Relaxed structures from a DFT study of Be on Mo's site in MoS2 (P63/mmc)

They can include metastable forms and reference structures, such as a clean host or a free molecule. Learned potentials proposed many of the starting structures, and made any amorphous part.

A periodic cell (BeMo37S76, charge -3, atomic moments summing to 0.8 μB), relaxed in r2SCAN+rVV10:
114
Lattice="-11.1062 -8.2442 0 1.5866 -13.7404 0 -3.1732 -5.4962 12.4361" pbc="T T T"
S -6.372 -18.335 1.492
S -9.534 -18.18 1.473
S -4.749 -15.566 1.533
S -7.924 -15.499 1.502
S -9.51 -12.78 1.531
S -6.311 -12.819 1.53
S -7.877 -10.104 1.512
S -4.713 -10.093 1.537
S -9.411 -7.403 1.482
S -6.277 -7.358 1.502
S -3.142 -7.324 1.534
S -0.006 -7.257 1.513
S -4.755 -4.575 1.523
S -1.588 -4.541 1.54
S -1.557 -15.526 1.569
S -3.11 -12.823 1.57
S -1.566 -10.107 1.56
S -11.128 -10.037 1.56
S 0.329 -12.632 1.947
Mo -6.304 -20.205 3.01
Mo -7.959 -17.344 3.007
Mo -4.777 -17.416 3.06
Mo -3.173 -14.66 3.113
Mo -9.514 -14.613 3.074
Mo -6.338 -14.642 3.083
Mo -11.099 -11.883 3.097
Mo -7.895 -11.905 3.087
Mo -4.737 -11.921 3.101
Mo -9.464 -9.216 3.057
Mo -6.304 -9.177 3.077
Mo -3.148 -9.155 3.097
Mo -0.022 -9.079 3.054
Mo -4.736 -6.415 3.078
Mo -1.574 -6.37 3.09
Mo -3.188 -3.65 3.095
Mo 0.001 -14.682 3.184
Mo -1.606 -11.892 3.185
Be -9.737 -20.296 3.755
S -9.539 -18.337 4.543
S -7.948 -21.078 4.555
S -6.407 -18.355 4.558
S -3.198 -18.325 4.63
S -7.939 -15.566 4.618
S -4.779 -15.601 4.637
S -11.094 -15.528 4.639
S -9.502 -12.801 4.642
S -7.89 -10.081 4.641
S -4.732 -10.077 4.648
S -6.335 -7.334 4.617
S -3.156 -7.311 4.642
S -1.588 -4.552 4.649
S -1.616 -15.601 4.684
S -6.331 -12.827 4.65
S -3.202 -12.839 4.688
S -11.058 -10.071 4.66
S -1.557 -10.03 4.659
S -0.123 -12.896 4.878
S -11.106 -22.907 7.772
S -9.52 -20.154 7.763
S -6.347 -20.153 7.762
S -11.106 -17.406 7.764
S -7.933 -17.408 7.761
S -4.759 -17.406 7.766
S -1.584 -17.404 7.771
S -12.694 -14.656 7.768
S -9.52 -14.658 7.764
S -6.344 -14.659 7.765
S -3.171 -14.659 7.771
S -11.108 -11.91 7.768
S -7.934 -11.909 7.765
S -4.758 -11.908 7.768
S -1.59 -11.907 7.771
S -9.521 -9.161 7.764
S -6.346 -9.159 7.764
S -3.173 -9.159 7.767
S -4.759 -6.411 7.767
Mo -9.519 -23.819 9.327
Mo -11.107 -21.071 9.323
Mo -7.932 -21.069 9.321
Mo -12.693 -18.32 9.326
Mo -9.519 -18.322 9.32
Mo -6.345 -18.322 9.323
Mo -3.172 -18.32 9.325
Mo -11.107 -15.573 9.323
Mo -7.933 -15.575 9.32
Mo -4.759 -15.575 9.326
Mo -1.586 -15.574 9.332
Mo -12.692 -12.826 9.329
Mo -9.52 -12.826 9.323
Mo -6.347 -12.825 9.322
Mo -3.174 -12.826 9.328
Mo -7.933 -10.075 9.321
Mo -4.76 -10.075 9.324
Mo -6.346 -7.326 9.323
Mo -3.173 -7.327 9.326
S -11.106 -22.901 10.887
S -7.932 -22.9 10.88
S -12.692 -20.153 10.883
S -9.519 -20.154 10.878
S -6.346 -20.153 10.88
S -11.104 -17.406 10.879
S -7.932 -17.406 10.878
S -4.757 -17.408 10.885
S -1.586 -17.407 10.889
S -12.692 -14.658 10.886
S -9.519 -14.659 10.879
S -6.347 -14.657 10.88
S -3.174 -14.658 10.888
S -11.105 -11.912 10.886
S -7.933 -11.908 10.878
S -4.763 -11.908 10.88
S -6.347 -9.159 10.879
S -3.174 -9.16 10.883
S -4.76 -6.409 10.885

A periodic cell (BeMo17S36, charge -2, atomic moments summing to 1.7 μB), relaxed in r2SCAN+rVV10:
54
Lattice="9.5196 0 0 4.7598 8.2442 0 0 0 12.4361" pbc="T T T"
S 1.61 0.852 1.44
S 3.15 3.683 1.547
S 9.463 3.714 1.499
S 4.759 0.91 1.576
S 6.315 3.615 1.627
S 4.667 6.432 1.616
S 7.91 6.408 1.552
S 11.07 6.447 1.584
S 8.015 0.981 1.833
Be 9.817 1.964 2.677
Mo 3.127 1.837 3.068
Mo 4.705 4.57 3.138
Mo 7.89 4.609 3.116
Mo 11.065 4.579 3.092
Mo 6.325 7.308 3.077
Mo 9.451 7.319 3.13
Mo 6.236 1.785 3.229
Mo 12.572 7.287 3.23
S 1.335 0.979 4.441
S 9.424 3.559 4.541
S 4.601 0.895 4.704
S 3.097 3.641 4.657
S 6.315 3.672 4.696
S 10.988 6.341 4.708
S 4.734 6.417 4.687
S 7.863 6.426 4.668
S 7.708 0.806 4.856
S 3.168 1.831 7.773
S 6.347 1.829 7.765
S 9.52 1.833 7.772
S 4.76 4.58 7.772
S 7.935 4.579 7.771
S 11.103 4.576 7.771
S 6.345 7.331 7.774
S 9.517 7.329 7.77
S 12.692 7.331 7.764
Mo 1.59 0.92 9.333
Mo 4.764 0.922 9.326
Mo 7.935 0.919 9.324
Mo 3.176 3.667 9.327
Mo 6.351 3.664 9.327
Mo 9.523 3.667 9.332
Mo 4.761 6.417 9.328
Mo 7.935 6.414 9.329
Mo 11.112 6.416 9.324
S 3.175 1.833 10.886
S 6.349 1.828 10.886
S 9.516 1.83 10.887
S 4.762 4.58 10.883
S 7.93 4.577 10.885
S 11.107 4.582 10.884
S 6.344 7.326 10.885
S 9.521 7.328 10.882
S 12.69 7.331 10.884

A periodic cell (BeMo17S36, charge -2, atomic moments summing to 1.7 μB), relaxed in r2SCAN+rVV10:
54
Lattice="9.5196 0 0 4.7598 8.2442 0 0 0 12.4361" pbc="T T T"
S 7.753 0.851 1.347
S 4.667 0.95 1.5
S 3.153 3.704 1.549
S 6.37 3.729 1.516
S 11.044 6.388 1.503
S 4.78 6.471 1.517
S 7.932 6.457 1.529
S 1.446 0.998 1.688
S 9.48 3.565 1.703
Mo 6.293 1.838 2.981
Mo 12.629 7.35 2.98
Mo 3.179 1.892 3.12
Mo 4.759 4.628 3.07
Mo 11.116 4.628 3.126
Mo 7.939 4.664 3.104
Mo 6.38 7.361 3.096
Mo 9.505 7.368 3.073
Be 9.892 2.114 3.432
S 8.085 1.05 4.358
S 4.804 0.96 4.624
S 6.364 3.669 4.586
S 4.736 6.502 4.581
S 7.949 6.476 4.649
S 11.126 6.504 4.625
S 1.639 0.922 4.712
S 3.204 3.732 4.659
S 9.507 3.792 4.729
S 3.176 1.84 7.763
S 6.349 1.836 7.764
S 9.517 1.838 7.762
S 4.763 4.588 7.765
S 7.932 4.586 7.765
S 11.107 4.588 7.763
S 6.345 7.335 7.763
S 9.521 7.337 7.767
S 12.692 7.339 7.763
Mo 1.591 0.927 9.316
Mo 4.766 0.929 9.323
Mo 7.937 0.926 9.324
Mo 3.177 3.675 9.321
Mo 6.352 3.672 9.321
Mo 9.525 3.675 9.318
Mo 4.763 6.425 9.321
Mo 7.936 6.423 9.321
Mo 11.113 6.423 9.322
S 3.169 1.839 10.877
S 6.35 1.836 10.884
S 9.522 1.838 10.876
S 4.761 4.588 10.876
S 7.938 4.585 10.879
S 11.104 4.584 10.877
S 6.347 7.34 10.877
S 9.52 7.334 10.878
S 12.693 7.338 10.883

A periodic cell (BeMo37S76, atomic moments summing to 1.7 μB), relaxed in r2SCAN+rVV10:
114
Lattice="-11.1062 -8.2442 0 1.5866 -13.7404 0 -3.1732 -5.4962 12.4361" pbc="T T T"
S -9.306 -7.433 1.348
S -6.317 -18.306 1.587
S -7.888 -15.55 1.609
S -4.723 -15.586 1.6
S -1.575 -15.601 1.595
S 0.047 -12.867 1.616
S -9.473 -12.822 1.587
S -6.294 -12.83 1.595
S -3.121 -12.838 1.622
S -11.088 -10.09 1.573
S -7.841 -10.12 1.552
S -4.673 -10.086 1.596
S -3.106 -7.356 1.605
S -6.244 -7.348 1.556
S 0.056 -7.331 1.63
S -4.72 -4.599 1.594
S -1.55 -4.589 1.597
S -9.449 -18.328 1.659
S -1.473 -10.117 1.68
Be -9.275 -20.311 2.342
Mo -6.274 -20.169 3.063
Mo -11.061 -11.905 3.141
Mo -7.883 -11.906 3.139
Mo -9.45 -9.187 3.054
Mo -6.287 -9.169 3.126
Mo -4.706 -6.432 3.144
Mo -11.017 -17.363 3.238
Mo -4.725 -17.423 3.151
Mo -7.886 -17.348 3.195
Mo -3.147 -14.68 3.163
Mo -0.006 -14.701 3.164
Mo -9.469 -14.63 3.168
Mo -6.295 -14.649 3.159
Mo -1.556 -11.969 3.225
Mo -4.719 -11.909 3.155
Mo -3.1 -9.177 3.178
Mo -1.544 -6.408 3.161
Mo -3.141 -3.683 3.153
S -8.162 -20.923 4.325
S -6.32 -18.369 4.687
S -3.14 -18.346 4.707
S -4.731 -15.599 4.717
S -1.575 -15.613 4.724
S -11.067 -15.508 4.736
S -7.871 -15.52 4.733
S -3.177 -12.857 4.728
S -0.029 -12.881 4.72
S -9.473 -12.795 4.711
S -6.306 -12.813 4.71
S -4.715 -10.078 4.709
S -11.043 -10.048 4.668
S -7.906 -10.044 4.667
S -6.34 -7.336 4.669
S -3.125 -7.335 4.718
S -1.541 -4.571 4.708
S -9.464 -18.2 4.761
S -1.515 -10.098 4.753
S -11.11 -22.896 7.779
S -9.522 -20.15 7.782
S -6.353 -20.152 7.777
S -11.104 -17.403 7.781
S -7.934 -17.402 7.781
S -4.761 -17.404 7.78
S -1.586 -17.404 7.782
S -12.694 -14.655 7.779
S -9.518 -14.656 7.782
S -6.345 -14.655 7.784
S -3.173 -14.654 7.783
S -11.107 -11.905 7.777
S -7.932 -11.906 7.779
S -4.76 -11.908 7.783
S -1.589 -11.91 7.782
S -9.521 -9.151 7.775
S -6.349 -9.158 7.778
S -3.174 -9.162 7.78
S -4.764 -6.411 7.777
Mo -9.521 -23.812 9.329
Mo -11.109 -21.067 9.338
Mo -7.937 -21.066 9.338
Mo -12.695 -18.321 9.336
Mo -9.52 -18.319 9.337
Mo -6.347 -18.32 9.335
Mo -3.175 -18.321 9.335
Mo -11.107 -15.572 9.334
Mo -7.932 -15.572 9.338
Mo -4.759 -15.573 9.337
Mo -1.587 -15.571 9.337
Mo -12.693 -12.824 9.336
Mo -9.52 -12.822 9.332
Mo -6.347 -12.823 9.338
Mo -3.175 -12.825 9.34
Mo -7.936 -10.073 9.333
Mo -4.763 -10.076 9.335
Mo -6.35 -7.327 9.333
Mo -3.177 -7.329 9.33
S -11.106 -22.899 10.892
S -7.936 -22.899 10.89
S -12.695 -20.15 10.895
S -9.522 -20.15 10.895
S -6.347 -20.149 10.892
S -11.108 -17.403 10.891
S -7.932 -17.403 10.894
S -4.76 -17.404 10.893
S -1.587 -17.404 10.891
S -12.697 -14.66 10.885
S -9.521 -14.653 10.89
S -6.344 -14.655 10.895
S -3.173 -14.656 10.896
S -11.102 -11.9 10.884
S -7.934 -11.904 10.89
S -4.761 -11.906 10.895
S -6.35 -9.157 10.889
S -3.176 -9.158 10.89
S -4.763 -6.412 10.889

A periodic cell (BeMo37S76, atomic moments summing to 1.7 μB), relaxed in r2SCAN+rVV10:
114
Lattice="-11.1062 -8.2442 0 1.5866 -13.7404 0 -3.1732 -5.4962 12.4361" pbc="T T T"
S -6.4 -18.305 1.48
S -7.951 -15.49 1.487
S -4.784 -15.545 1.49
S -1.614 -15.53 1.505
S -9.541 -12.76 1.493
S -6.355 -12.785 1.493
S -3.191 -12.793 1.505
S -7.918 -10.061 1.493
S -1.582 -10.052 1.509
S -11.127 -10.003 1.511
S -4.754 -10.046 1.494
S -6.323 -7.312 1.49
S -3.176 -7.292 1.492
S -0.027 -7.246 1.488
S -4.785 -4.547 1.488
S -1.608 -4.519 1.498
S -7.936 -21.044 1.59
S -9.549 -18.248 1.557
S 0.036 -12.749 1.632
Mo -6.332 -20.166 3.025
Mo -4.799 -17.383 3.036
Mo -7.981 -17.322 3.015
Mo -9.543 -14.587 3.048
Mo -6.357 -14.613 3.048
Mo -0.022 -9.062 3.045
Mo -4.761 -6.375 3.047
Mo -3.207 -14.628 3.056
Mo -0.044 -14.626 3.068
Mo -7.94 -11.878 3.053
Mo -4.777 -11.872 3.055
Mo -1.63 -11.884 3.072
Mo -11.126 -11.85 3.054
Mo -9.485 -9.149 3.053
Mo -6.336 -9.137 3.052
Mo -3.177 -9.124 3.052
Mo -1.606 -6.35 3.051
Mo -3.206 -3.626 3.051
Be -9.56 -20.139 4.24
S -6.406 -18.305 4.561
S -3.209 -18.287 4.601
S -4.791 -15.558 4.604
S -1.633 -15.556 4.614
S -11.134 -15.486 4.609
S -7.95 -15.508 4.594
S -9.539 -12.77 4.61
S -6.359 -12.792 4.609
S -3.221 -12.8 4.618
S -7.912 -10.066 4.614
S -11.12 -10.022 4.601
S -4.758 -10.042 4.614
S -1.589 -10.034 4.601
S -6.33 -7.302 4.6
S -3.181 -7.285 4.605
S -1.612 -4.522 4.607
S -7.844 -21.097 4.695
S -9.545 -18.17 4.677
S -0.136 -12.852 4.75
S -11.106 -17.407 7.75
S -7.927 -17.407 7.749
S -4.759 -17.408 7.747
S -1.583 -17.406 7.746
S -12.69 -14.659 7.747
S -9.517 -14.66 7.747
S -6.342 -14.66 7.747
S -3.17 -14.659 7.748
S -11.104 -11.908 7.75
S -7.931 -11.911 7.747
S -4.756 -11.911 7.747
S -6.345 -9.162 7.747
S -3.169 -9.162 7.748
S -4.757 -6.415 7.747
S -11.102 -22.907 7.752
S -9.516 -20.155 7.752
S -6.341 -20.153 7.75
S -1.587 -11.907 7.752
S -9.519 -9.166 7.752
Mo -9.518 -23.82 9.311
Mo -11.106 -21.072 9.304
Mo -7.928 -21.072 9.305
Mo -12.691 -18.322 9.307
Mo -9.516 -18.321 9.303
Mo -6.341 -18.323 9.306
Mo -3.169 -18.323 9.301
Mo -11.104 -15.575 9.303
Mo -7.929 -15.575 9.303
Mo -4.755 -15.576 9.304
Mo -1.584 -15.576 9.305
Mo -12.69 -12.827 9.302
Mo -9.517 -12.827 9.303
Mo -6.344 -12.827 9.301
Mo -3.171 -12.827 9.305
Mo -7.931 -10.079 9.304
Mo -4.758 -10.078 9.301
Mo -6.342 -7.33 9.304
Mo -3.171 -7.329 9.304
S -11.109 -22.902 10.864
S -7.93 -22.903 10.861
S -12.691 -20.156 10.86
S -9.517 -20.155 10.858
S -6.341 -20.155 10.86
S -11.103 -17.405 10.859
S -7.929 -17.406 10.859
S -4.752 -17.408 10.861
S -1.584 -17.408 10.857
S -12.69 -14.656 10.859
S -9.517 -14.658 10.857
S -6.342 -14.658 10.857
S -3.169 -14.66 10.861
S -11.106 -11.916 10.863
S -7.93 -11.911 10.857
S -4.759 -11.91 10.857
S -6.343 -9.162 10.857
S -3.174 -9.16 10.859
S -4.757 -6.411 10.859

A periodic cell (BeMo17S36, charge -1, atomic moments summing to 0.8 μB), relaxed in r2SCAN+rVV10:
54
Lattice="9.5196 0 0 4.7598 8.2442 0 0 0 12.4361" pbc="T T T"
S 1.748 0.84 1.344
S 4.774 6.361 1.546
S 4.827 0.93 1.575
S 7.975 0.895 1.594
S 3.209 3.703 1.583
S 7.998 6.394 1.572
S 11.128 6.426 1.581
S 6.479 3.638 1.671
S 9.564 3.669 1.675
Be 9.742 1.653 2.421
Mo 6.343 7.318 3.033
Mo 3.194 1.852 3.059
Mo 4.816 4.561 3.145
Mo 12.724 7.279 3.131
Mo 9.537 7.359 3.135
Mo 6.355 1.775 3.2
Mo 11.151 4.644 3.178
Mo 8.019 4.67 3.229
S 1.29 1.111 4.298
S 4.696 0.94 4.678
S 7.918 0.915 4.672
S 3.196 3.652 4.681
S 6.42 3.662 4.724
S 4.812 6.43 4.666
S 7.9 6.55 4.681
S 11.142 6.467 4.713
S 9.542 3.859 4.774
S 3.169 1.834 7.758
S 6.349 1.831 7.757
S 9.522 1.836 7.763
S 4.762 4.584 7.759
S 7.937 4.587 7.759
S 11.107 4.585 7.759
S 6.345 7.339 7.761
S 9.52 7.335 7.759
S 12.695 7.336 7.76
Mo 1.59 0.925 9.322
Mo 4.764 0.925 9.313
Mo 7.937 0.923 9.317
Mo 3.178 3.672 9.312
Mo 6.354 3.67 9.312
Mo 9.524 3.673 9.315
Mo 4.764 6.419 9.313
Mo 7.937 6.42 9.313
Mo 11.111 6.42 9.313
S 3.179 1.842 10.868
S 6.348 1.836 10.871
S 9.519 1.839 10.874
S 4.764 4.581 10.868
S 7.934 4.584 10.87
S 11.108 4.585 10.871
S 6.347 7.326 10.868
S 9.521 7.333 10.87
S 12.694 7.331 10.871

A periodic cell (BeMo17S36, charge -1, atomic moments summing to 0.8 μB), relaxed in r2SCAN+rVV10:
54
Lattice="9.5196 0 0 4.7598 8.2442 0 0 0 12.4361" pbc="T T T"
S 9.47 3.79 1.427
S 7.834 0.904 1.471
S 6.26 3.693 1.539
S 4.688 0.927 1.596
S 3.117 3.633 1.618
S 11.068 6.433 1.554
S 4.751 6.468 1.624
S 7.888 6.466 1.566
S 1.491 0.941 1.736
Be 9.291 2.009 2.467
Mo 6.299 1.866 3.086
Mo 4.711 4.593 3.139
Mo 7.869 4.599 3.061
Mo 11.049 4.617 3.103
Mo 9.498 7.321 3.131
Mo 12.625 7.324 3.12
Mo 3.165 1.801 3.222
Mo 6.382 7.297 3.22
S 9.489 3.508 4.44
S 8.04 0.961 4.509
S 4.816 0.912 4.689
S 3.111 3.676 4.703
S 6.333 3.665 4.656
S 7.97 6.335 4.701
S 4.715 6.439 4.702
S 11.074 6.41 4.678
S 1.727 0.802 4.818
S 3.171 1.829 7.761
S 6.347 1.828 7.761
S 9.516 1.831 7.765
S 4.755 4.578 7.762
S 7.934 4.573 7.763
S 11.098 4.576 7.762
S 6.343 7.324 7.764
S 9.518 7.327 7.763
S 12.688 7.33 7.761
Mo 1.588 0.916 9.316
Mo 4.76 0.919 9.317
Mo 7.934 0.918 9.321
Mo 3.171 3.664 9.316
Mo 6.346 3.664 9.315
Mo 9.519 3.664 9.324
Mo 4.759 6.414 9.317
Mo 7.932 6.412 9.317
Mo 11.107 6.413 9.318
S 3.169 1.828 10.875
S 6.341 1.831 10.873
S 9.52 1.827 10.876
S 4.754 4.578 10.872
S 7.925 4.579 10.871
S 11.107 4.579 10.873
S 6.342 7.327 10.873
S 9.517 7.327 10.873
S 12.69 7.325 10.873

A periodic cell (BeMo17S36, charge -1, atomic moments summing to 0.9 μB), relaxed in r2SCAN+rVV10:
54
Lattice="9.5196 0 0 4.7598 8.2442 0 0 0 12.4361" pbc="T T T"
S 7.708 0.772 1.341
S 4.603 0.881 1.513
S 3.11 3.617 1.542
S 6.327 3.644 1.489
S 10.997 6.316 1.49
S 4.743 6.402 1.511
S 7.872 6.411 1.526
S 9.436 3.577 1.653
S 1.335 0.952 1.789
Mo 6.27 1.762 2.959
Mo 12.588 7.265 2.967
Mo 3.126 1.822 3.138
Mo 4.724 4.546 3.06
Mo 7.909 4.594 3.078
Mo 11.069 4.552 3.102
Mo 6.34 7.277 3.132
Mo 9.464 7.292 3.07
Be 9.801 1.897 3.623
S 8.002 0.931 4.403
S 4.777 0.89 4.607
S 6.337 3.584 4.569
S 4.678 6.408 4.593
S 11.082 6.418 4.614
S 3.165 3.664 4.654
S 9.474 3.7 4.701
S 7.927 6.38 4.658
S 1.644 0.814 4.787
S 3.17 1.833 7.76
S 6.342 1.829 7.759
S 9.509 1.83 7.759
S 4.756 4.58 7.759
S 7.925 4.579 7.76
S 11.101 4.58 7.759
S 6.338 7.324 7.762
S 9.514 7.329 7.761
S 12.685 7.33 7.759
Mo 1.582 0.919 9.311
Mo 4.757 0.92 9.316
Mo 7.928 0.917 9.319
Mo 3.17 3.667 9.315
Mo 6.344 3.665 9.315
Mo 9.516 3.666 9.312
Mo 4.756 6.415 9.316
Mo 7.929 6.414 9.316
Mo 11.104 6.414 9.316
S 3.162 1.831 10.87
S 6.339 1.831 10.873
S 9.515 1.832 10.87
S 4.753 4.579 10.869
S 7.929 4.578 10.871
S 11.097 4.576 10.87
S 6.34 7.332 10.871
S 9.513 7.327 10.871
S 12.686 7.325 10.872

A periodic cell (BeMo17S36, charge +1, atomic moments summing to 0.8 μB), relaxed in r2SCAN+rVV10:
54
Lattice="9.5196 0 0 4.7598 8.2442 0 0 0 12.4361" pbc="T T T"
S 4.651 0.912 1.506
S 7.86 0.901 1.484
S 3.117 3.623 1.498
S 6.324 3.647 1.455
S 9.454 3.756 1.462
S 4.734 6.418 1.508
S 11.058 6.421 1.469
S 7.854 6.476 1.494
S 1.304 1.019 1.834
Mo 6.293 1.784 2.983
Mo 4.734 4.548 3.036
Mo 7.915 4.608 2.98
Mo 11.06 4.591 3.001
Mo 9.477 7.324 3.049
Mo 12.63 7.286 3.012
Mo 3.128 1.806 3.109
Mo 6.326 7.3 3.123
Be 9.657 1.699 3.983
S 6.363 3.624 4.54
S 4.77 0.903 4.601
S 7.884 0.863 4.605
S 3.132 3.673 4.593
S 9.489 3.683 4.59
S 4.695 6.372 4.606
S 7.937 6.362 4.618
S 11.066 6.394 4.583
S 1.719 0.785 4.849
S 3.187 1.835 7.807
S 6.353 1.831 7.804
S 9.527 1.83 7.799
S 4.768 4.577 7.807
S 7.938 4.577 7.802
S 11.116 4.579 7.802
S 6.351 7.317 7.808
S 9.526 7.327 7.803
S 12.703 7.323 7.804
Mo 1.598 0.917 9.351
Mo 4.771 0.919 9.36
Mo 7.945 0.919 9.355
Mo 3.184 3.667 9.363
Mo 6.359 3.665 9.362
Mo 9.53 3.667 9.354
Mo 4.771 6.415 9.365
Mo 7.943 6.413 9.36
Mo 11.117 6.415 9.358
S 3.174 1.827 10.909
S 6.357 1.826 10.909
S 9.529 1.83 10.902
S 4.766 4.578 10.91
S 7.943 4.579 10.908
S 11.107 4.58 10.907
S 6.354 7.334 10.91
S 9.524 7.327 10.906
S 12.697 7.331 10.908

A periodic cell (BeMo17S36, charge -4), relaxed in r2SCAN+rVV10:
54
Lattice="9.5196 0 0 4.7598 8.2442 0 0 0 12.4361" pbc="T T T"
S 7.807 0.814 1.461
S 4.677 0.855 1.59
S 6.305 3.637 1.597
S 9.478 3.643 1.593
S 4.782 6.362 1.647
S 7.887 6.4 1.632
S 11.058 6.353 1.569
S 3.121 3.571 1.663
S 1.413 0.93 1.853
Be 9.13 1.864 2.714
Mo 6.267 1.772 3.103
Mo 12.635 7.221 3.115
Mo 3.19 1.739 3.249
Mo 4.725 4.516 3.178
Mo 7.899 4.557 3.152
Mo 11.075 4.584 3.172
Mo 9.504 7.275 3.171
Mo 6.358 7.242 3.254
S 8.126 0.96 4.441
S 9.504 3.566 4.631
S 3.124 3.618 4.736
S 6.341 3.59 4.687
S 7.962 6.321 4.74
S 4.709 6.357 4.724
S 11.105 6.394 4.734
S 4.815 0.846 4.756
S 1.679 0.784 4.858
S 3.171 1.827 7.782
S 6.348 1.825 7.785
S 9.518 1.835 7.789
S 4.762 4.582 7.781
S 7.93 4.571 7.785
S 11.099 4.578 7.784
S 6.346 7.323 7.784
S 9.521 7.327 7.785
S 12.689 7.335 7.787
Mo 1.593 0.915 9.342
Mo 4.765 0.919 9.349
Mo 3.177 3.669 9.347
Mo 6.345 3.656 9.348
Mo 4.76 6.415 9.35
Mo 7.936 6.407 9.349
Mo 11.109 6.409 9.35
Mo 7.934 0.923 9.355
Mo 9.517 3.672 9.354
S 3.169 1.829 10.907
S 6.346 1.827 10.919
S 9.523 1.832 10.912
S 4.76 4.579 10.91
S 7.923 4.575 10.913
S 11.107 4.577 10.91
S 6.346 7.329 10.907
S 9.522 7.326 10.911
S 12.691 7.329 10.91

A periodic cell (BeMo17S36, charge -4), relaxed in r2SCAN+rVV10:
54
Lattice="9.5196 0 0 4.7598 8.2442 0 0 0 12.4361" pbc="T T T"
S 4.764 0.909 1.528
S 7.952 6.431 1.536
S 11.104 6.426 1.536
S 1.548 0.937 1.606
S 7.94 0.923 1.616
S 9.524 3.64 1.596
S 3.186 3.672 1.558
S 6.37 3.656 1.571
S 4.767 6.435 1.58
Mo 3.22 1.823 3.107
Mo 6.294 1.808 3.112
Be 10.072 2.155 3.089
Mo 4.77 4.583 3.109
Mo 7.936 4.633 3.1
Mo 11.119 4.622 3.104
Mo 6.389 7.3 3.112
Mo 9.518 7.329 3.109
Mo 12.65 7.292 3.122
S 1.548 0.939 4.601
S 7.916 0.897 4.646
S 9.517 3.612 4.595
S 6.375 3.663 4.64
S 4.759 0.908 4.69
S 3.182 3.672 4.655
S 4.769 6.429 4.651
S 7.953 6.423 4.678
S 11.094 6.413 4.687
S 3.177 1.834 7.764
S 6.355 1.822 7.756
S 9.524 1.836 7.766
S 4.768 4.584 7.767
S 7.934 4.578 7.767
S 11.107 4.582 7.767
S 6.344 7.331 7.768
S 9.521 7.329 7.766
S 12.689 7.34 7.753
Mo 1.597 0.919 9.324
Mo 4.77 0.919 9.325
Mo 7.938 0.92 9.325
Mo 3.183 3.669 9.326
Mo 6.353 3.654 9.326
Mo 9.526 3.673 9.329
Mo 4.755 6.426 9.326
Mo 7.935 6.416 9.326
Mo 11.114 6.423 9.326
S 3.175 1.831 10.887
S 6.354 1.822 10.9
S 9.525 1.834 10.885
S 4.767 4.585 10.885
S 7.931 4.578 10.883
S 11.111 4.582 10.886
S 6.344 7.333 10.886
S 9.521 7.329 10.886
S 12.69 7.34 10.894

A periodic cell (BeMo17S36, charge -3, atomic moments summing to 0.8 μB), relaxed in r2SCAN+rVV10:
54
Lattice="9.5196 0 0 4.7598 8.2442 0 0 0 12.4361" pbc="T T T"
S 4.761 0.909 1.548
S 11.102 6.43 1.53
S 1.535 0.911 1.61
S 7.989 0.924 1.615
S 3.148 3.641 1.567
S 6.365 3.647 1.565
S 9.513 3.722 1.558
S 4.763 6.383 1.564
S 7.936 6.426 1.551
Be 9.519 1.097 3.134
Mo 3.195 1.806 3.11
Mo 6.308 1.815 3.11
Mo 4.754 4.552 3.107
Mo 7.954 4.609 3.097
Mo 11.077 4.62 3.099
Mo 6.365 7.275 3.114
Mo 9.52 7.324 3.107
Mo 12.663 7.264 3.115
S 1.553 0.897 4.631
S 7.974 0.907 4.63
S 3.142 3.645 4.643
S 6.37 3.65 4.644
S 9.513 3.684 4.612
S 4.761 0.906 4.671
S 4.762 6.375 4.662
S 7.942 6.412 4.662
S 11.097 6.416 4.684
S 3.171 1.824 7.767
S 6.347 1.822 7.766
S 9.518 1.828 7.768
S 4.758 4.573 7.769
S 7.935 4.572 7.766
S 11.099 4.572 7.765
S 6.343 7.321 7.768
S 9.519 7.322 7.77
S 12.692 7.325 7.766
Mo 1.589 0.911 9.326
Mo 4.762 0.914 9.327
Mo 7.937 0.912 9.328
Mo 3.173 3.659 9.327
Mo 6.35 3.658 9.326
Mo 9.521 3.663 9.33
Mo 4.76 6.409 9.328
Mo 7.933 6.407 9.328
Mo 11.112 6.407 9.327
S 3.169 1.823 10.888
S 6.348 1.822 10.889
S 9.519 1.825 10.887
S 4.759 4.571 10.886
S 7.931 4.571 10.889
S 11.103 4.572 10.89
S 6.343 7.323 10.887
S 9.52 7.321 10.886
S 12.691 7.324 10.889

A periodic cell (BeMo17S36, charge -1, atomic moments summing to 0.9 μB), relaxed in r2SCAN+rVV10:
54
Lattice="9.5196 0 0 4.7598 8.2442 0 0 0 12.4361" pbc="T T T"
S 7.772 0.822 1.321
S 4.713 0.914 1.608
S 6.32 3.698 1.59
S 4.778 6.371 1.589
S 7.944 6.417 1.596
S 11.079 6.371 1.604
S 1.574 0.872 1.656
S 3.086 3.615 1.695
S 9.476 3.676 1.654
Be 9.285 1.697 2.35
Mo 6.354 1.855 3.065
Mo 12.716 7.316 3.062
Mo 3.177 1.757 3.239
Mo 4.729 4.559 3.171
Mo 7.892 4.637 3.183
Mo 11.043 4.618 3.239
Mo 6.378 7.259 3.183
Mo 9.528 7.33 3.162
S 8.326 1.138 4.244
S 4.877 0.923 4.689
S 6.353 3.633 4.696
S 4.736 6.431 4.695
S 11.172 6.507 4.69
S 1.694 0.828 4.759
S 3.14 3.645 4.753
S 9.5 3.8 4.758
S 7.956 6.424 4.754
S 3.177 1.83 7.775
S 6.356 1.83 7.776
S 9.523 1.833 7.781
S 4.763 4.581 7.774
S 7.94 4.581 7.776
S 11.107 4.583 7.775
S 6.351 7.332 7.777
S 9.527 7.332 7.777
S 12.698 7.336 7.777
Mo 1.595 0.92 9.334
Mo 4.768 0.922 9.331
Mo 7.942 0.922 9.34
Mo 3.179 3.668 9.329
Mo 6.354 3.67 9.328
Mo 9.527 3.671 9.333
Mo 4.768 6.417 9.329
Mo 7.941 6.418 9.331
Mo 11.115 6.417 9.331
S 3.178 1.834 10.889
S 6.347 1.839 10.885
S 9.528 1.835 10.891
S 4.761 4.58 10.884
S 7.936 4.583 10.886
S 11.112 4.581 10.888
S 6.351 7.328 10.888
S 9.525 7.33 10.888
S 12.7 7.323 10.885
